Crystal record: Au3Sn2Sb2 (C2/m)

The starting structure is a calculated one from the Alexandria database (agm003308460).

PBEsol: plane-wave DFT (our DFT code), gave the structure
SevenNet-0: machine-learned potential, relaxed for itself
r2SCAN: meta-GGA DFT (VASP), relaxed for itself

Computing times, on virtual CPUs of a shared AMD EPYC server
Method | k-points | One run
PBEsol (our DFT code) | 10×10×7 | 2.4 min on 1 CPU
r2SCAN (VASP) | 10×10×7 | not given
HSE06 (our DFT code) | 10×10×7 | 2.2 min on 16 CPUs
SevenNet-0 | n/a | under 1 s on 1 CPU
One run is the wall time to compute the 7-atom cell from scratch, at fixed geometry with those k-points, plus any analysis of its bands, orbitals and charges, which differs between methods.

PBEsol: This metal's shear constants change too much with the k-mesh or smearing to give. The density of states is a broadened average over interpolated bands, and can be 20% or more from the value at the Fermi level itself.

The crystal is monoclinic (C2/m). Its primitive cell in extended XYZ format, in Å:
7
Lattice="6.3635 -2.1803 0.0189 6.3635 2.1803 0.0189 -3.9787 0 5.9986" pbc="T T T"
Sn 4.548 0 0.124
Sn 4.2 0 5.912
Sb -0.481 0 2.787
Sb 9.229 0 3.25
Au 0 0 0
Au 2.303 0 1.727
Au 6.445 0 4.31

Property | PBEsol | SevenNet-0 | r2SCAN
Formation energy (eV/atom) | −0.131 | −0.129 | −0.083
Volume per atom (Å³) | 23.83 | 25.31 | 24.43
Bulk modulus (GPa) | 80 | n/a | n/a
Density of states at E_F (states/eV per atom) | 0.41 | n/a | 0.40
Highest phonon at Γ (cm⁻¹) | 152 | 131 | 152

It has no band gap in PBEsol. It has none in HSE06 either.

At 0 K, PBEsol finds no imaginary vibration at the zone centre, though SevenNet-0 finds almost no stiffness against one strain.